Relaxed structures: Ba3HfZr2O9

Biaxial strain was applied to Ba3HfZr2O9 in the (001) plane. Positive strain is tensile. The atoms and the rest of the lattice relaxed, so that the only stress is the imposed one.

Ba3HfZr2O9 (Cmmm), -3% biaxial strain in the (001) plane, relaxed in PBEsol (VASP):
{"group": "Cmmm", "cell": {"a": 5.732, "b": 17.197, "c": 4.249}, "sites": [["Ba", "2a", 0, 0, 0], ["Ba", "4i", 0, 0.3335, 0], ["Hf", "2c", 0, 0.5, 0.5], ["O", "2b", 0, 0.5, 0], ["O", "4f", 0.25, 0.25, 0.5], ["O", "4i", 0, 0.1663, 0], ["O", "8q", 0.2486, 0.4172, 0.5], ["Zr", "4j", 0, 0.1662, 0.5]]}

Ba3HfZr2O9 (Cmmm), -1.5% biaxial strain in the (001) plane, relaxed in PBEsol (VASP):
{"group": "Cmmm", "cell": {"a": 5.821, "b": 17.463, "c": 4.212}, "sites": [["Ba", "2a", 0, 0, 0], ["Ba", "4i", 0, 0.3336, 0], ["Hf", "2c", 0, 0.5, 0.5], ["O", "2b", 0, 0.5, 0], ["O", "4f", 0.25, 0.25, 0.5], ["O", "4i", 0, 0.1662, 0], ["O", "8q", 0.2484, 0.4172, 0.5], ["Zr", "4j", 0, 0.1662, 0.5]]}

Ba3HfZr2O9 (Cmmm), +1.5% biaxial strain in the (001) plane, relaxed in PBEsol (VASP):
{"group": "Cmmm", "cell": {"a": 5.998, "b": 17.995, "c": 4.148}, "sites": [["Ba", "2a", 0, 0, 0], ["Ba", "4i", 0, 0.3339, 0], ["Hf", "2c", 0, 0.5, 0.5], ["O", "2b", 0, 0.5, 0], ["O", "4f", 0.25, 0.25, 0.5], ["O", "4i", 0, 0.1659, 0], ["O", "8q", 0.2481, 0.4173, 0.5], ["Zr", "4j", 0, 0.1663, 0.5]]}

Ba3HfZr2O9 (Cmmm), +3% biaxial strain in the (001) plane, relaxed in PBEsol (VASP):
{"group": "Cmmm", "cell": {"a": 6.087, "b": 18.261, "c": 4.121}, "sites": [["Ba", "2a", 0, 0, 0], ["Ba", "4i", 0, 0.3343, 0], ["Hf", "2c", 0, 0.5, 0.5], ["O", "2b", 0, 0.5, 0], ["O", "4f", 0.25, 0.25, 0.5], ["O", "4i", 0, 0.1656, 0], ["O", "8q", 0.2478, 0.4173, 0.5], ["Zr", "4j", 0, 0.1664, 0.5]]}

Ba3HfZr2O9 (Cmmm), +3% biaxial strain in the (001) plane, other dimensions held, relaxed in PBEsol (VASP):
{"group": "Cmmm", "cell": {"a": 6.087, "b": 18.261, "c": 4.178}, "sites": [["Ba", "2a", 0, 0, 0], ["Ba", "4i", 0, 0.3343, 0], ["Hf", "2c", 0, 0.5, 0.5], ["O", "2b", 0, 0.5, 0], ["O", "4f", 0.25, 0.25, 0.5], ["O", "4i", 0, 0.1657, 0], ["O", "8q", 0.2478, 0.4173, 0.5], ["Zr", "4j", 0, 0.1663, 0.5]]}
